Relaxed structures: Ti3Al7

In Ti3Al7, one Al atom in 21 (site 3 of 4) was replaced by Ga, In or Sn. All runs used one cell of 30 atoms, in which the atoms and the lattice relaxed.

Ti3Al7 (P-1), relaxed in HSE06:
{"group": "P-1", "cell": {"a": 3.89, "b": 5.632, "c": 7.5, "alpha": 99.07, "beta": 105.01, "gamma": 90.01}, "sites": [["Al", "1c", 0, 0.5, 0], ["Al", "2i", 0.2052, 0.1037, 0.4103], ["Al", "2i", 0.3947, 0.7067, 0.7894], ["Al", "2i", 0.4022, 0.2035, 0.8046], ["Ti", "1a", 0, 0, 0], ["Ti", "2i", 0.1903, 0.5907, 0.3809]]}

Ti3Al7 (P-1), relaxed in HSEsol:
{"group": "P-1", "cell": {"a": 3.867, "b": 5.599, "c": 7.455, "alpha": 99.13, "beta": 105.02, "gamma": 90.01}, "sites": [["Al", "1c", 0, 0.5, 0], ["Al", "2i", 0.2051, 0.104, 0.4101], ["Al", "2i", 0.3946, 0.7065, 0.7894], ["Al", "2i", 0.4021, 0.2032, 0.8044], ["Ti", "1a", 0, 0, 0], ["Ti", "2i", 0.1904, 0.5906, 0.3809]]}

Ga substituting for Al (site 3 of 4) in Ti3Al7 (P-1), 1 in 21, relaxed in r2SCAN:
30
Lattice="-0.9411 3.8897 5.558 -6.2962 1.9449 -5.5572 -7.2362 -5.8333 0.0001" pbc="T T T"
Al -7.902 -0.001 -4.447
Al -12.29 -1.941 -3.923
Ti -9.428 -1.934 -3.288
Al -6.761 1.948 -2.78
Ti -11.337 0.002 -2.263
Ti -4.098 1.95 -2.264
Al -8.478 -3.887 -1.634
Ga -8.484 0 -1.634
Al -5.616 0 -1.12
Al -5.629 3.891 -1.12
Al -10.107 -1.944 -0.569
Al -2.865 0 -0.575
Al -10.106 1.945 -0.57
Ti -7.241 -1.939 -0.005
Ti -0.003 0 0.002
Ti -7.242 1.94 -0.003
Al -4.37 -1.945 0.576
Al -11.61 0.004 0.578
Al -4.371 1.943 0.578
Al -8.847 -3.888 1.123
Al -8.852 0.003 1.125
Al -5.996 -0.002 1.632
Al -5.993 3.89 1.634
Ti -10.376 -1.942 2.265
Ti -3.134 -0.011 2.269
Al -7.708 -1.944 2.778
Al -7.701 1.942 2.776
Ti -5.039 1.94 3.293
Al -2.182 1.943 3.921
Al -6.57 0 4.436

Ga substituting for Al (site 3 of 4) in Ti3Al7 (P-1), 1 in 21, relaxed in PBEsol:
30
Lattice="-0.9416 3.8766 5.5417 -6.2805 1.9384 -5.5377 -7.2211 -5.8138 0.0034" pbc="T T T"
Al -7.879 -0.001 -4.429
Al -12.259 -1.934 -3.902
Ti -9.405 -1.928 -3.275
Al -6.747 1.939 -2.768
Ti -11.313 0.002 -2.25
Ti -4.09 1.943 -2.254
Al -8.463 -3.874 -1.628
Ga -8.469 0 -1.629
Al -5.61 0 -1.114
Al -5.62 3.878 -1.113
Al -10.086 -1.936 -0.568
Al -2.861 0 -0.577
Al -10.085 1.937 -0.57
Ti -7.226 -1.932 -0.002
Ti -0.003 0 0.002
Ti -7.227 1.933 0
Al -4.358 -1.938 0.581
Al -11.584 0.004 0.587
Al -4.359 1.937 0.583
Al -8.826 -3.875 1.122
Al -8.832 0.003 1.122
Al -5.981 -0.001 1.633
Al -5.977 3.877 1.635
Ti -10.354 -1.936 2.262
Ti -3.127 -0.012 2.263
Al -7.693 -1.937 2.773
Al -7.687 1.938 2.772
Ti -5.031 1.933 3.287
Al -2.183 1.936 3.908
Al -6.561 0 4.427

Ga substituting for Al (site 3 of 4) in Ti3Al7 (P-1), 1 in 21, relaxed in HSE06:
30
Lattice="-0.931 3.8861 5.5568 -6.31 1.9434 -5.57 -7.2392 -5.8273 -0.014" pbc="T T T"
Al -7.91 0 -4.454
Al -12.297 -1.94 -3.949
Ti -9.442 -1.935 -3.303
Al -6.77 1.946 -2.793
Ti -11.345 0.003 -2.293
Ti -4.102 1.948 -2.279
Al -8.491 -3.883 -1.649
Ga -8.495 0.001 -1.65
Al -5.628 0 -1.138
Al -5.638 3.887 -1.137
Al -10.117 -1.941 -0.592
Al -2.873 0.001 -0.583
Al -10.117 1.943 -0.593
Ti -7.243 -1.938 -0.017
Ti -0.003 0 0.002
Ti -7.244 1.941 -0.015
Al -4.365 -1.943 0.57
Al -11.608 0.004 0.558
Al -4.367 1.942 0.572
Al -8.845 -3.884 1.112
Al -8.85 0.003 1.113
Al -5.989 -0.001 1.619
Al -5.986 3.887 1.621
Ti -10.378 -1.94 2.252
Ti -3.135 -0.009 2.268
Al -7.706 -1.942 2.764
Al -7.7 1.941 2.762
Ti -5.033 1.939 3.276
Al -2.182 1.942 3.92
Al -6.568 0 4.417

Ga substituting for Al (site 3 of 4) in Ti3Al7 (P-1), 1 in 21, relaxed in HSEsol:
30
Lattice="-0.9292 3.8619 5.5227 -6.2676 1.9313 -5.5308 -7.1952 -5.7912 -0.0087" pbc="T T T"
Al -7.859 -0.001 -4.421
Al -12.219 -1.927 -3.914
Ti -9.382 -1.922 -3.274
Al -6.727 1.933 -2.77
Ti -11.273 0.002 -2.272
Ti -4.075 1.936 -2.262
Al -8.439 -3.859 -1.633
Ga -8.442 0.001 -1.635
Al -5.593 0 -1.126
Al -5.603 3.863 -1.125
Al -10.052 -1.927 -0.583
Al -2.855 0.001 -0.578
Al -10.052 1.929 -0.584
Ti -7.2 -1.925 -0.013
Ti -0.003 0 0.002
Ti -7.201 1.928 -0.011
Al -4.34 -1.931 0.57
Al -11.54 0.004 0.564
Al -4.341 1.93 0.573
Al -8.792 -3.86 1.11
Al -8.798 0.003 1.109
Al -5.953 -0.001 1.613
Al -5.951 3.863 1.617
Ti -10.317 -1.928 2.247
Ti -3.118 -0.01 2.257
Al -7.661 -1.929 2.752
Al -7.655 1.93 2.75
Ti -5.004 1.927 3.259
Al -2.173 1.93 3.897
Al -6.53 0 4.396

In substituting for Al (site 3 of 4) in Ti3Al7 (P-1), 1 in 21, relaxed in r2SCAN:
30
Lattice="-0.9351 3.9116 5.588 -6.3344 1.9566 -5.6011 -7.2681 -5.8665 -0.0129" pbc="T T T"
Al -7.956 0.006 -4.516
Al -12.339 -1.961 -3.973
Ti -9.493 -1.991 -3.364
Al -6.785 1.996 -2.823
Ti -11.418 -0.003 -2.307
Ti -4.121 1.958 -2.289
Al -8.519 -3.909 -1.655
In -8.516 0.001 -1.654
Al -5.615 0.004 -1.12
Al -5.657 3.915 -1.137
Al -10.184 -1.996 -0.587
Al -2.874 0.006 -0.589
Al -10.187 1.993 -0.589
Ti -7.243 -1.982 0.02
Ti -0.004 0.001 -0.004
Ti -7.25 1.984 0.017
Al -11.651 -0.006 0.55
Al -4.392 -1.948 0.578
Al -4.397 1.957 0.574
Al -8.881 -3.905 1.108
Al -8.871 -0.01 1.163
Al -6.016 0 1.636
Al -6.021 3.92 1.636
Ti -3.162 0.037 2.24
Ti -10.416 -1.955 2.258
Al -7.74 -1.964 2.788
Al -7.718 1.926 2.774
Ti -5.056 1.96 3.3
Al -2.186 1.955 3.934
Al -6.593 -0.005 4.447

In substituting for Al (site 3 of 4) in Ti3Al7 (P-1), 1 in 21, relaxed in PBEsol:
30
Lattice="-0.9357 3.8979 5.5709 -6.3177 1.9496 -5.5804 -7.2521 -5.8458 -0.0095" pbc="T T T"
Al -7.931 0.005 -4.496
Al -12.307 -1.954 -3.951
Ti -9.469 -1.986 -3.35
Al -6.77 1.985 -2.81
Ti -11.393 -0.003 -2.292
Ti -4.112 1.952 -2.278
Al -8.503 -3.895 -1.649
In -8.5 0.001 -1.648
Al -5.609 0.003 -1.115
Al -5.648 3.901 -1.129
Al -10.161 -1.986 -0.586
Al -2.87 0.006 -0.59
Al -10.165 1.983 -0.588
Ti -7.226 -1.975 0.024
Ti -0.005 0.001 -0.004
Ti -7.234 1.977 0.022
Al -4.38 -1.941 0.584
Al -11.624 -0.007 0.559
Al -4.385 1.95 0.58
Al -8.858 -3.891 1.108
Al -8.85 -0.01 1.157
Al -6 0 1.636
Al -6.005 3.907 1.638
Ti -3.154 0.038 2.233
Ti -10.392 -1.948 2.255
Al -7.724 -1.957 2.783
Al -7.704 1.923 2.77
Ti -5.048 1.951 3.292
Al -2.187 1.947 3.92
Al -6.584 -0.004 4.437

In substituting for Al (site 3 of 4) in Ti3Al7 (P-1), 1 in 21, relaxed in HSE06:
30
Lattice="-0.925 3.9066 5.5867 -6.3482 1.9545 -5.6139 -7.2708 -5.8582 -0.0271" pbc="T T T"
Al -7.962 0.006 -4.523
Al -12.347 -1.957 -3.999
Ti -9.507 -1.989 -3.376
Al -6.793 1.992 -2.836
Ti -11.425 -0.001 -2.336
Ti -4.124 1.956 -2.304
Al -8.533 -3.903 -1.67
In -8.525 0.002 -1.667
Al -5.667 3.91 -1.154
Al -5.626 0.004 -1.14
Al -10.196 -1.991 -0.61
Al -2.88 0.006 -0.596
Al -10.199 1.99 -0.612
Ti -7.245 -1.979 0.006
Ti -0.005 0 -0.004
Ti -7.252 1.983 0.004
Al -11.65 -0.005 0.53
Al -4.388 -1.945 0.573
Al -4.392 1.954 0.569
Al -8.879 -3.899 1.098
Al -8.87 -0.008 1.149
Al -6.01 0 1.622
Al -6.015 3.915 1.623
Ti -10.418 -1.951 2.246
Ti -3.162 0.038 2.241
Al -7.737 -1.961 2.773
Al -7.716 1.926 2.759
Ti -5.049 1.956 3.283
Al -2.186 1.953 3.932
Al -6.592 -0.005 4.428

In substituting for Al (site 3 of 4) in Ti3Al7 (P-1), 1 in 21, relaxed in HSEsol:
30
Lattice="-0.9232 3.8821 5.5524 -6.305 1.9422 -5.5742 -7.226 -5.8215 -0.0218" pbc="T T T"
Al -7.91 0.006 -4.488
Al -12.268 -1.945 -3.964
Ti -9.445 -1.976 -3.347
Al -6.75 1.977 -2.812
Ti -11.351 -0.002 -2.313
Ti -4.097 1.944 -2.287
Al -8.479 -3.879 -1.655
In -8.472 0.001 -1.652
Al -5.592 0.004 -1.129
Al -5.631 3.886 -1.141
Al -10.129 -1.976 -0.601
Al -2.862 0.006 -0.591
Al -10.132 1.975 -0.602
Ti -7.201 -1.966 0.01
Ti -0.005 0 -0.004
Ti -7.209 1.97 0.009
Al -11.58 -0.005 0.537
Al -4.362 -1.933 0.573
Al -4.366 1.942 0.569
Al -8.825 -3.875 1.096
Al -8.818 -0.008 1.143
Al -5.973 0 1.617
Al -5.978 3.89 1.618
Ti -10.356 -1.939 2.24
Ti -3.144 0.037 2.231
Al -7.671 1.916 2.748
Al -7.691 -1.948 2.761
Ti -5.02 1.944 3.265
Al -2.176 1.941 3.909
Al -6.553 -0.005 4.407

Sn substituting for Al (site 3 of 4) in Ti3Al7 (P-1), 1 in 21, relaxed in r2SCAN:
30
Lattice="-0.9398 3.9108 5.5975 -6.326 1.9556 -5.6035 -7.2638 -5.864 -0.007" pbc="T T T"
Al -7.937 0.003 -4.541
Al -12.321 -1.951 -3.966
Ti -9.473 -1.975 -3.359
Al -6.767 2.002 -2.832
Ti -11.409 -0.001 -2.281
Ti -4.118 1.961 -2.285
Al -8.516 -3.908 -1.651
Sn -8.525 0.002 -1.652
Al -5.59 0.004 -1.115
Al -5.658 3.911 -1.13
Al -10.193 -2.008 -0.567
Al -2.868 0.006 -0.589
Al -10.199 2.006 -0.574
Ti -7.249 -1.963 0.013
Ti -0.002 0.002 -0.001
Ti -7.255 1.964 0.011
Al -4.392 -1.94 0.588
Al -11.642 -0.002 0.565
Al -4.396 1.947 0.586
Al -8.875 -3.902 1.114
Al -8.876 -0.011 1.192
Al -6.011 -0.006 1.649
Al -6.017 3.917 1.648
Ti -3.148 0.025 2.242
Ti -10.415 -1.956 2.265
Al -7.739 -1.965 2.799
Al -7.706 1.922 2.775
Ti -5.059 1.954 3.314
Al -2.189 1.954 3.931
Al -6.601 0 4.461

Sn substituting for Al (site 3 of 4) in Ti3Al7 (P-1), 1 in 21, relaxed in PBEsol:
30
Lattice="-0.9414 3.8984 5.5795 -6.3093 1.9492 -5.5807 -7.2488 -5.8454 -0.0024" pbc="T T T"
Al -7.912 0.003 -4.518
Al -12.289 -1.945 -3.941
Ti -9.449 -1.97 -3.342
Al -6.751 1.992 -2.818
Ti -11.386 -0.001 -2.264
Ti -4.109 1.955 -2.274
Al -8.501 -3.895 -1.643
Sn -8.51 0.002 -1.644
Al -5.585 0.004 -1.11
Al -5.65 3.898 -1.121
Al -10.173 -2.001 -0.564
Al -2.864 0.006 -0.59
Al -10.179 1.998 -0.57
Ti -7.234 -1.957 0.017
Ti -0.002 0.002 -0.001
Ti -7.24 1.956 0.016
Al -4.381 -1.934 0.594
Al -11.617 -0.003 0.576
Al -4.386 1.94 0.592
Al -8.854 -3.889 1.115
Al -8.857 -0.011 1.189
Al -5.996 -0.006 1.65
Al -6.002 3.904 1.649
Ti -3.14 0.026 2.236
Ti -10.392 -1.95 2.264
Al -7.724 -1.959 2.795
Al -7.692 1.919 2.771
Ti -5.053 1.947 3.307
Al -2.191 1.947 3.917
Al -6.594 0 4.452

Sn substituting for Al (site 3 of 4) in Ti3Al7 (P-1), 1 in 21, relaxed in HSE06:
30
Lattice="-0.9295 3.9043 5.5977 -6.3366 1.9532 -5.6176 -7.2635 -5.8543 -0.0203" pbc="T T T"
Al -7.938 0.002 -4.55
Al -12.321 -1.946 -3.99
Ti -9.481 -1.971 -3.373
Al -6.771 1.996 -2.845
Ti -11.411 0.001 -2.308
Ti -4.12 1.96 -2.299
Al -8.527 -3.902 -1.667
Sn -8.53 0.003 -1.668
Al -5.599 0.005 -1.134
Al -5.666 3.907 -1.146
Al -10.201 -2.003 -0.589
Al -2.876 0.006 -0.597
Al -10.208 2.001 -0.596
Ti -7.248 -1.96 0
Ti -0.004 0.002 -0.002
Ti -7.255 1.961 -0.001
Al -11.634 -0.001 0.547
Al -4.384 -1.937 0.583
Al -4.388 1.943 0.581
Al -8.868 -3.896 1.104
Al -8.871 -0.01 1.177
Al -6.001 -0.006 1.637
Al -6.007 3.911 1.637
Ti -3.145 0.023 2.24
Ti -10.412 -1.952 2.252
Al -7.733 -1.961 2.786
Al -7.7 1.922 2.761
Ti -5.052 1.949 3.3
Al -2.19 1.951 3.929
Al -6.599 0 4.446

Sn substituting for Al (site 3 of 4) in Ti3Al7 (P-1), 1 in 21, relaxed in HSEsol:
30
Lattice="-0.9278 3.8804 5.5629 -6.2942 1.941 -5.5774 -7.2195 -5.8183 -0.0151" pbc="T T T"
Al -7.887 0.002 -4.515
Al -12.244 -1.934 -3.955
Ti -9.421 -1.959 -3.343
Al -6.729 1.982 -2.822
Ti -11.34 0.001 -2.285
Ti -4.093 1.948 -2.282
Al -8.474 -3.878 -1.651
Sn -8.478 0.002 -1.653
Al -5.566 0.005 -1.122
Al -5.63 3.882 -1.133
Al -10.136 -1.989 -0.58
Al -2.857 0.006 -0.592
Al -10.142 1.987 -0.586
Ti -7.206 -1.947 0.003
Ti -0.003 0.002 -0.002
Ti -7.212 1.948 0.003
Al -4.359 -1.925 0.584
Al -11.566 -0.001 0.554
Al -4.363 1.931 0.582
Al -8.816 -3.872 1.101
Al -8.821 -0.01 1.172
Al -5.966 -0.006 1.632
Al -5.971 3.887 1.632
Ti -10.351 -1.94 2.246
Ti -3.128 0.023 2.231
Al -7.656 1.912 2.749
Al -7.688 -1.949 2.773
Ti -5.023 1.937 3.282
Al -2.18 1.939 3.904
Al -6.56 0 4.424
